Relaxed structures from a DFT study of Li on Sn's site in SnO (P4/nmm)

They can include metastable forms and reference structures, such as a clean host or a free molecule. Learned potentials proposed many of the starting structures, and made any amorphous part.

A periodic cell (LiO24Sn23, charge -1), relaxed in r2SCAN+rVV10:
48
Lattice="7.5891 -3.7946 4.7668 3.7946 7.5891 -4.7668 -3.7946 7.5891 4.7668" pbc="T T T"
Sn 2.84 2.824 -1.127
Sn 2.844 6.646 -1.126
Sn 6.662 6.667 -1.124
Sn 2.833 10.43 -1.125
O 0.959 2.898 -0.056
O 0.951 14.179 -0.05
O 8.503 2.822 0.042
O 4.769 2.883 0.028
O 10.377 4.737 -0.024
O 2.884 4.767 0.013
O 6.664 4.772 -0.012
O 0.953 6.63 0.013
O 4.756 6.664 0.021
O 2.836 8.535 0.04
O 4.737 10.412 0.026
O 0.946 10.454 0.022
O 2.874 12.31 0.011
O 6.644 8.557 0.061
Li 0.955 0.95 0.468
Sn 0.958 4.686 1.14
Sn 4.701 0.956 1.156
Sn 8.584 4.749 1.155
Sn 4.771 4.76 1.159
Sn 0.94 8.539 1.18
Sn 4.742 8.544 1.201
Sn 0.953 12.396 1.153
Sn 6.658 -0.974 3.641
Sn 2.836 2.825 3.627
Sn 6.651 2.834 3.615
Sn 2.811 6.631 3.628
Sn -0.96 6.665 3.639
Sn 6.637 6.655 3.641
Sn 2.844 10.436 3.63
Sn 6.645 10.45 3.659
O -0.881 8.543 4.729
O 4.732 -0.907 4.805
O 6.632 0.96 4.781
O 4.74 2.853 4.755
O 2.837 4.708 4.762
O 6.642 4.745 4.777
O 0.956 6.612 4.812
O 4.717 6.625 4.774
O 2.821 8.524 4.765
O 6.606 8.528 4.814
Sn 4.762 0.971 5.947
Sn 0.951 4.729 5.944
Sn 4.739 4.738 5.919
Sn 4.71 8.528 5.944

A periodic cell (LiO24Sn23, charge +1), relaxed in r2SCAN+rVV10:
48
Lattice="7.5891 -3.7946 4.7668 3.7946 7.5891 -4.7668 -3.7946 7.5891 4.7668" pbc="T T T"
Sn 2.966 3.025 -1.273
Sn 2.793 6.745 -1.105
Sn 6.507 6.715 -1.132
Sn 2.865 10.436 -1.142
O 4.732 2.885 -0.059
O 2.717 4.762 -0.051
O 0.917 10.515 -0.067
O 0.905 14.145 -0.115
O 8.51 2.929 0.047
O 6.597 4.835 0.002
O 0.927 6.722 0.129
O 4.623 6.654 0.076
O 6.568 8.53 0.146
O 2.791 8.609 0.066
O 4.725 10.443 0.08
O 2.936 0.809 0.177
O 1.975 1.954 0.264
Li 0.704 0.671 0.726
Sn 8.547 4.815 1.144
Sn 0.905 12.391 1.091
Sn 4.853 0.999 1.178
Sn 4.724 4.759 1.162
Sn 0.895 8.674 1.175
Sn 0.971 4.913 1.265
Sn 4.683 8.581 1.265
Sn 6.497 -1.001 3.552
Sn 2.804 2.776 3.643
Sn 6.683 2.841 3.627
Sn -0.998 6.6 3.62
Sn 2.824 6.66 3.615
Sn 6.581 6.681 3.587
Sn 2.879 10.518 3.597
Sn 6.601 10.488 3.616
O 4.681 -0.857 4.641
O 6.588 -2.757 4.747
O 4.812 2.741 4.744
O 2.838 4.703 4.727
O 6.62 4.79 4.731
O 2.86 8.591 4.711
O 6.553 8.556 4.749
O 6.864 0.778 4.77
O -0.913 4.753 4.768
O 4.684 6.639 4.774
O 0.95 6.699 4.787
Sn 4.745 0.919 5.922
Sn 4.739 4.732 5.888
Sn 0.962 4.77 5.918
Sn 4.723 8.574 5.903

A periodic cell (LiO50Sn49, charge -1), relaxed in r2SCAN+rVV10:
100
Lattice="0 -11.3837 4.7668 -7.5891 3.7946 9.5336 -11.3837 3.7946 -4.7668" pbc="T T T"
Sn -12.325 -0.962 -1.157
Sn -8.53 -0.959 -1.157
Sn -12.313 2.854 -1.147
Sn -8.546 2.853 -1.145
O -10.428 -4.686 -0.05
O -12.35 -2.827 0.018
O -8.509 -2.827 0.011
O -4.746 -2.842 0.002
O -10.428 -0.956 -0.014
O -2.852 -0.965 0.025
O -6.623 -0.932 0.001
O -12.321 0.956 -0.012
O -8.534 0.957 -0.009
O -4.724 0.962 -0.002
O -14.217 2.846 -0.02
O -10.431 2.848 0.038
Li -10.431 -6.641 0.471
Sn -6.705 -6.645 1.138
Sn -10.428 -2.902 1.133
Sn -10.428 0.926 1.15
Sn -14.225 0.953 1.143
Sn -6.621 0.956 1.141
Sn -2.78 0.957 1.14
Sn -6.637 -2.838 1.155
Sn -2.852 -2.848 1.158
Sn -14.235 4.741 1.159
Sn -0.918 -8.558 3.633
Sn -4.721 -8.531 3.612
Sn -12.319 -4.761 3.62
Sn -8.552 -4.758 3.62
Sn -4.745 -4.739 3.605
Sn -12.33 -0.948 3.604
Sn -8.54 -0.948 3.6
Sn -4.745 -0.946 3.604
Sn -12.323 2.844 3.617
Sn -8.537 2.848 3.622
Sn -16.128 2.861 3.625
O -1 -10.429 4.716
O -12.327 -2.858 4.748
O -8.547 -2.857 4.749
O -18.024 6.584 4.716
O -6.643 -8.53 4.753
O -2.852 -8.505 4.783
O -12.324 -6.644 4.803
O -8.541 -6.643 4.803
O -4.748 -6.624 4.767
O -14.22 -4.753 4.751
O -10.434 -4.754 4.802
O -6.657 -4.742 4.756
O -2.85 -4.729 4.764
O -4.749 -2.84 4.769
O -10.434 -0.953 4.757
O -6.649 -0.953 4.761
O -14.225 -0.948 4.766
O -12.324 0.946 4.763
O -8.539 0.948 4.763
O -4.747 0.945 4.765
O -16.124 0.959 4.774
O -14.214 2.841 4.762
O -10.427 2.844 4.774
O -6.642 2.847 4.77
O -16.103 4.726 4.786
O -12.321 4.733 4.769
Sn -6.634 -6.637 5.921
Sn -2.843 -6.631 5.92
Sn -14.228 -2.85 5.918
Sn -10.438 -2.841 5.918
Sn -6.649 -2.843 5.911
Sn -10.432 0.946 5.926
Sn -6.645 0.947 5.926
Sn -14.223 0.951 5.926
Sn -14.224 4.737 5.926
Sn -18.026 4.801 5.906
Sn -10.435 -6.645 5.964
Sn -4.744 -8.541 8.376
Sn -16.152 -4.723 8.399
Sn -12.349 -4.744 8.392
Sn -8.541 -4.73 8.395
Sn -4.744 -4.732 8.39
Sn -16.148 -0.973 8.399
Sn -12.356 -0.951 8.39
Sn -8.545 -0.934 8.393
Sn -12.308 2.854 8.39
Sn -8.513 2.875 8.403
O -8.536 -6.633 9.538
O -4.743 -6.64 9.531
O -14.217 -4.775 9.549
O -10.441 -4.737 9.537
O -6.64 -4.734 9.543
O -16.07 -2.851 9.475
O -12.356 -2.85 9.528
O -8.545 -2.837 9.545
O -10.456 -0.954 9.534
O -6.643 -0.934 9.526
O -14.223 -0.926 9.557
O -8.566 0.935 9.551
Sn -10.433 -6.637 10.7
Sn -6.638 -6.636 10.693
Sn -10.458 -2.842 10.692
Sn -6.642 -2.822 10.698

A periodic cell (LiO24Sn23, net moment 1 μB), relaxed in HSE06:
48
Lattice="7.5891 -3.7946 4.7668 3.7946 7.5891 -4.7668 -3.7946 7.5891 4.7668" pbc="T T T"
Sn 2.83 2.82 -1.101
Sn 2.84 6.636 -1.12
Sn 6.676 6.654 -1.114
Sn 2.829 10.437 -1.119
O 0.952 2.913 -0.05
O 8.496 2.817 0.03
O 4.765 2.884 0.037
O 10.363 4.735 -0.033
O 2.886 4.768 0.016
O 6.672 4.762 -0.007
O 0.945 6.632 0.008
O 4.759 6.663 0.006
O 8.529 6.674 0.049
O 2.834 8.532 0.022
O 0.947 10.449 0.018
O 4.733 10.408 0.014
O 0.951 14.166 -0.044
Li 0.95 0.951 0.443
Sn 0.955 4.69 1.128
Sn 8.591 4.741 1.14
Sn 4.772 4.763 1.141
Sn 0.956 12.393 1.138
Sn 4.697 0.955 1.152
Sn 0.947 8.539 1.151
Sn 4.746 8.541 1.166
Sn 2.848 2.84 3.643
Sn 6.643 2.834 3.641
Sn 6.659 -0.975 3.666
Sn 2.802 6.631 3.654
Sn -0.968 6.671 3.671
Sn 6.638 6.655 3.655
Sn 2.835 10.434 3.655
Sn 6.656 10.455 3.669
O -0.868 8.547 4.74
O 2.86 0.97 4.808
O 6.628 0.966 4.786
O 4.745 2.864 4.774
O -0.918 4.721 4.771
O 2.84 4.719 4.777
O 6.654 4.748 4.778
O 0.948 6.612 4.82
O 4.713 6.628 4.773
O 2.813 8.522 4.771
O 6.613 8.525 4.809
Sn 4.76 0.965 5.933
Sn 0.943 4.725 5.926
Sn 4.746 4.745 5.912
Sn 4.716 8.533 5.918

A periodic cell (LiO24Sn23, net moment 1 μB), relaxed in DD-RSH-CAM:
48
Lattice="7.5891 -3.7946 4.7668 3.7946 7.5891 -4.7668 -3.7946 7.5891 4.7668" pbc="T T T"
Sn 2.828 2.818 -1.081
Sn 2.84 6.636 -1.101
Sn 6.675 6.653 -1.094
Sn 2.829 10.437 -1.1
O 0.953 2.917 -0.051
O 8.496 2.819 0.029
O 4.765 2.882 0.034
O 10.358 4.736 -0.033
O 2.885 4.768 0.014
O 6.671 4.761 -0.006
O 0.945 6.632 0.007
O 4.758 6.662 0.009
O 8.528 6.673 0.046
O 2.833 8.532 0.023
O 0.947 10.448 0.017
O 4.733 10.41 0.016
O 0.952 14.162 -0.045
Li 0.95 0.951 0.42
Sn 4.696 0.955 1.137
Sn 0.956 4.69 1.112
Sn 8.591 4.742 1.125
Sn 4.769 4.76 1.123
Sn 0.947 8.539 1.133
Sn 4.747 8.542 1.149
Sn 0.954 12.392 1.122
Sn 6.662 -0.976 3.686
Sn 2.848 2.84 3.662
Sn 6.644 2.834 3.657
Sn 2.805 6.633 3.671
Sn -0.971 6.672 3.691
Sn 6.638 6.654 3.672
Sn 2.835 10.434 3.673
Sn 6.658 10.458 3.69
O -0.864 8.546 4.738
O 2.861 0.969 4.808
O 6.63 0.967 4.785
O 4.746 2.863 4.773
O -0.919 4.72 4.772
O 2.839 4.72 4.776
O 6.654 4.747 4.779
O 0.948 6.614 4.816
O 4.714 6.629 4.775
O 2.813 8.523 4.773
O 6.614 8.524 4.806
Sn 4.761 0.963 5.912
Sn 0.942 4.728 5.907
Sn 4.745 4.744 5.894
Sn 4.718 8.536 5.899

A periodic cell (LiO24Sn23, charge +1), relaxed in DD-RSH-CAM:
48
Lattice="7.5891 -3.7946 4.7668 3.7946 7.5891 -4.7668 -3.7946 7.5891 4.7668" pbc="T T T"
Sn 2.988 3.046 -1.23
Sn 2.802 6.737 -1.083
Sn 6.53 6.701 -1.102
Sn 2.851 10.455 -1.114
O 0.915 10.52 -0.052
O 0.896 14.13 -0.118
O 4.734 2.892 -0.042
O 8.497 2.916 0.05
O 2.713 4.767 -0.043
O 6.602 4.832 0.012
O 2.796 8.611 0.042
O 0.931 6.734 0.113
O 4.632 6.651 0.063
O 6.562 8.541 0.113
O 4.724 10.452 0.054
O 2.038 1.861 0.22
Li 0.699 0.669 0.647
Sn 4.744 4.777 1.146
Sn 8.554 4.789 1.135
Sn 0.907 8.674 1.144
Sn 0.898 12.395 1.074
Sn 4.855 0.976 1.152
Sn 0.952 4.945 1.228
Sn 4.687 8.592 1.207
Sn 6.475 -0.983 3.599
Sn 2.826 6.659 3.646
Sn 6.577 6.686 3.629
Sn 2.873 10.51 3.631
Sn 6.589 10.473 3.645
Sn 2.81 2.808 3.662
Sn 6.664 2.861 3.656
Sn -0.996 6.581 3.657
O 6.56 -2.77 4.744
O 4.681 -0.852 4.668
O 4.812 2.75 4.744
O 2.846 4.701 4.734
O 6.617 4.802 4.745
O 2.852 8.591 4.713
O 6.855 0.8 4.769
O -0.914 4.756 4.782
O 4.676 6.644 4.787
O 0.979 6.675 4.796
O 6.537 8.549 4.768
O -0.823 8.376 4.914
Sn 4.707 0.943 5.894
Sn 4.735 4.748 5.871
Sn 0.967 4.761 5.885
Sn 4.708 8.569 5.899

A periodic cell (LiO24Sn23, charge -1), relaxed in HSE06:
48
Lattice="7.5891 -3.7946 4.7668 3.7946 7.5891 -4.7668 -3.7946 7.5891 4.7668" pbc="T T T"
Sn 2.826 2.816 -1.117
Sn 2.848 6.645 -1.119
Sn 6.659 6.664 -1.119
Sn 2.838 10.432 -1.117
O 8.506 2.83 0.037
O 0.96 2.901 -0.045
O 4.765 2.88 0.025
O 10.371 4.739 -0.017
O 2.881 4.768 0.008
O 6.66 4.775 -0.01
O 0.958 6.63 0.006
O 4.757 6.663 0.025
O 2.84 8.535 0.036
O 4.74 10.409 0.029
O 0.95 10.451 0.015
O 2.872 12.308 0.004
O 0.951 14.175 -0.04
O 6.643 8.556 0.057
Li 0.953 0.95 0.46
Sn 0.956 4.685 1.133
Sn 4.763 4.754 1.145
Sn 8.586 4.752 1.15
Sn 0.955 12.396 1.144
Sn 4.692 0.952 1.151
Sn 0.943 8.538 1.164
Sn 4.744 8.543 1.194
Sn 2.835 2.825 3.635
Sn 6.653 2.833 3.629
Sn 2.815 6.635 3.637
Sn 2.843 10.437 3.646
Sn 6.672 -0.98 3.657
Sn -0.971 6.672 3.659
Sn 6.639 6.657 3.653
Sn 6.659 10.461 3.672
O -0.88 8.545 4.735
O 4.731 -0.911 4.794
O 6.631 0.96 4.781
O 4.738 2.851 4.758
O 2.836 4.709 4.762
O 6.641 4.748 4.779
O 0.959 6.613 4.804
O 4.719 6.624 4.78
O 2.819 8.525 4.769
O 6.61 8.531 4.809
Sn 4.762 0.962 5.934
Sn 0.943 4.734 5.925
Sn 4.738 4.735 5.911
Sn 4.715 8.536 5.925

A periodic cell (LiO24Sn23, atomic moments summing to 0.9 μB), relaxed in HSE06:
48
Lattice="7.5891 -3.7946 4.7668 3.7946 7.5891 -4.7668 -3.7946 7.5891 4.7668" pbc="T T T"
Sn 2.828 2.82 -1.105
Sn 2.84 6.636 -1.127
Sn 6.676 6.653 -1.119
Sn 2.829 10.438 -1.125
O 8.498 2.818 0.029
O 0.952 2.912 -0.047
O 4.764 2.883 0.035
O 10.363 4.736 -0.031
O 2.884 4.768 0.015
O 6.671 4.761 -0.006
O 0.945 6.632 0.008
O 4.758 6.662 0.006
O 8.529 6.673 0.048
O 2.835 8.532 0.02
O 0.947 10.449 0.018
O 4.733 10.409 0.014
O 0.951 14.167 -0.042
Li 0.949 0.951 0.452
Sn 0.955 4.69 1.135
Sn 8.592 4.74 1.146
Sn 4.771 4.761 1.147
Sn 0.955 12.393 1.144
Sn 4.696 0.955 1.157
Sn 0.948 8.54 1.155
Sn 4.747 8.541 1.171
Sn 2.848 2.84 3.636
Sn 6.644 2.834 3.635
Sn 2.804 6.632 3.647
Sn 6.639 6.655 3.648
Sn 2.835 10.434 3.65
Sn 6.66 -0.975 3.662
Sn -0.969 6.672 3.666
Sn 6.657 10.457 3.664
O -0.87 8.546 4.742
O 2.859 0.969 4.806
O 6.629 0.966 4.786
O 4.745 2.863 4.773
O -0.919 4.721 4.772
O 2.84 4.72 4.775
O 6.654 4.748 4.778
O 0.948 6.613 4.817
O 4.714 6.629 4.774
O 2.814 8.523 4.772
O 6.614 8.526 4.807
Sn 4.759 0.965 5.938
Sn 0.944 4.726 5.931
Sn 4.745 4.744 5.917
Sn 4.717 8.534 5.923

A periodic cell (LiO24Sn23, charge +1), relaxed in HSE06:
48
Lattice="7.5891 -3.7946 4.7668 3.7946 7.5891 -4.7668 -3.7946 7.5891 4.7668" pbc="T T T"
Sn 2.978 3.035 -1.264
Sn 2.789 6.736 -1.099
Sn 6.523 6.698 -1.126
Sn 2.846 10.454 -1.136
O 4.73 2.89 -0.054
O 2.709 4.758 -0.051
O 0.909 10.515 -0.057
O 0.899 14.134 -0.114
O 8.507 2.927 0.049
O 6.597 4.831 0.011
O 2.792 8.61 0.048
O 0.924 6.726 0.125
O 4.623 6.652 0.063
O 6.572 8.535 0.12
O 4.722 10.451 0.057
O 2.94 0.809 0.169
O 1.991 1.925 0.244
Li 0.699 0.667 0.705
Sn 8.551 4.804 1.145
Sn 0.9 12.388 1.091
Sn 4.856 0.996 1.171
Sn 4.729 4.767 1.159
Sn 4.689 8.589 1.237
Sn 0.898 8.672 1.166
Sn 0.968 4.93 1.257
Sn 6.491 -1 3.562
Sn 2.815 2.803 3.641
Sn 6.675 2.841 3.636
Sn -0.999 6.593 3.632
Sn 2.829 6.661 3.629
Sn 6.577 6.679 3.604
Sn 2.878 10.515 3.609
Sn 6.595 10.482 3.621
O 4.686 -0.855 4.65
O 6.578 -2.76 4.747
O 4.819 2.739 4.748
O 2.843 4.705 4.737
O 6.616 4.789 4.736
O 2.86 8.593 4.713
O 6.878 0.766 4.771
O -0.916 4.757 4.779
O 4.681 6.643 4.786
O 0.961 6.695 4.793
O 6.547 8.553 4.755
Sn 4.738 0.926 5.914
Sn 4.738 4.741 5.892
Sn 0.963 4.768 5.91
Sn 4.716 8.573 5.907

A periodic cell (LiO24Sn23, charge -1), relaxed in DD-RSH-CAM:
48
Lattice="7.5891 -3.7946 4.7668 3.7946 7.5891 -4.7668 -3.7946 7.5891 4.7668" pbc="T T T"
Sn 2.836 2.83 -1.091
Sn 2.847 6.639 -1.09
Sn 6.673 6.669 -1.113
Sn 2.841 10.427 -1.109
O 0.96 2.914 -0.059
O 8.501 2.812 0.037
O 4.775 2.883 0.026
O 10.366 4.74 -0.04
O 2.888 4.776 0.046
O 6.667 4.773 -0.047
O 0.953 6.634 0.011
O 4.769 6.669 0.019
O 8.523 6.684 0.046
O 2.837 8.527 0.043
O 6.642 8.559 0.035
O 0.952 10.446 -0.005
O 4.747 10.405 0.014
O 2.881 12.297 0.006
O 0.957 14.168 -0.042
Li 0.952 0.957 0.426
Sn 4.694 0.964 1.148
Sn 0.953 4.685 1.132
Sn 8.583 4.744 1.125
Sn 4.785 4.758 1.132
Sn 0.957 12.384 1.133
Sn 0.937 8.54 1.152
Sn 4.752 8.543 1.175
Sn 2.839 2.832 3.643
Sn 6.654 2.828 3.643
Sn 2.844 10.427 3.646
Sn 6.663 -0.97 3.671
Sn 2.795 6.639 3.66
Sn -0.965 6.675 3.677
Sn 6.637 6.659 3.662
Sn 6.661 10.451 3.681
O -0.869 8.557 4.738
O 6.625 0.964 4.806
O 4.737 2.857 4.755
O 2.824 4.705 4.764
O 6.641 4.746 4.773
O 0.945 6.61 4.837
O 4.711 6.628 4.765
O 2.815 8.529 4.774
O 6.607 8.52 4.83
Sn 4.747 0.969 5.924
Sn 0.94 4.718 5.923
Sn 4.734 4.741 5.886
Sn 4.708 8.528 5.92

A periodic cell (LiO24Sn23, atomic moments summing to 0.9 μB), relaxed in DD-RSH-CAM:
48
Lattice="7.5891 -3.7946 4.7668 3.7946 7.5891 -4.7668 -3.7946 7.5891 4.7668" pbc="T T T"
Sn 2.837 2.833 -1.076
Sn 2.841 6.633 -1.095
Sn 6.691 6.666 -1.112
Sn 2.832 10.431 -1.107
O 0.954 2.922 -0.056
O 10.354 4.735 -0.056
O 0.956 14.157 -0.052
O 8.487 2.803 0.026
O 4.772 2.892 0.039
O 6.679 4.766 -0.046
O 0.941 6.639 0.009
O 4.773 6.674 0.001
O 2.829 8.524 0.032
O 0.944 10.44 0.005
O 4.743 10.399 0.007
O 2.884 12.296 0.009
O 2.891 4.778 0.053
O 8.532 6.683 0.063
Li 0.946 0.953 0.419
Sn 4.7 0.965 1.149
Sn 0.951 4.693 1.13
Sn 8.587 4.736 1.119
Sn 4.792 4.773 1.132
Sn 0.939 8.539 1.142
Sn 0.956 12.383 1.128
Sn 4.751 8.541 1.161
Sn 2.849 2.837 3.645
Sn 6.657 -0.965 3.677
Sn 6.648 2.829 3.651
Sn 2.785 6.633 3.665
Sn -0.96 6.671 3.69
Sn 6.635 6.659 3.662
Sn 2.833 10.428 3.655
Sn 6.657 10.444 3.669
O -0.857 8.558 4.745
O 2.859 0.972 4.799
O 6.625 0.97 4.806
O 4.748 2.866 4.766
O 2.828 4.71 4.77
O 6.652 4.746 4.772
O 0.939 6.608 4.847
O 4.703 6.631 4.757
O 2.808 8.527 4.77
O 6.608 8.516 4.83
Sn 4.751 0.972 5.929
Sn 0.941 4.709 5.922
Sn 4.74 4.747 5.89
Sn 4.707 8.528 5.91

A periodic cell (LiO24Sn23, charge +1), relaxed in DD-RSH-CAM:
48
Lattice="7.5891 -3.7946 4.7668 3.7946 7.5891 -4.7668 -3.7946 7.5891 4.7668" pbc="T T T"
Sn 2.979 3.047 -1.23
Sn 2.8 6.742 -1.08
Sn 6.52 6.687 -1.115
Sn 2.868 10.466 -1.123
O 0.93 10.532 -0.065
O 0.901 14.125 -0.134
O 4.725 2.883 -0.036
O 8.491 2.908 0.041
O 2.724 4.777 -0.031
O 6.593 4.83 0.016
O 4.745 10.452 0.045
O 2.949 0.794 0.142
O 4.628 6.647 0.069
O 0.936 6.745 0.133
O 6.562 8.522 0.091
O 2.803 8.622 0.052
O 1.986 1.871 0.218
Li 0.676 0.653 0.655
Sn 8.553 4.786 1.127
Sn 0.905 12.399 1.084
Sn 4.836 0.984 1.166
Sn 4.729 4.768 1.16
Sn 4.702 8.588 1.212
Sn 0.913 8.688 1.151
Sn 0.957 4.947 1.252
Sn 6.489 -0.979 3.585
Sn 2.824 2.799 3.644
Sn 2.827 6.683 3.638
Sn 6.577 6.696 3.621
Sn 2.867 10.504 3.626
Sn 6.585 10.461 3.623
Sn 6.668 2.848 3.666
Sn -0.987 6.586 3.651
O 6.554 -2.788 4.713
O 4.687 -0.865 4.66
O 2.857 4.708 4.706
O 6.615 4.801 4.74
O 2.84 8.594 4.737
O 6.875 0.803 4.776
O 4.811 2.735 4.768
O -0.9 4.758 4.802
O 0.978 6.69 4.797
O 4.675 6.662 4.78
O 6.535 8.551 4.78
Sn 4.7 0.921 5.909
Sn 0.988 4.759 5.887
Sn 4.732 4.751 5.867
Sn 4.704 8.571 5.913
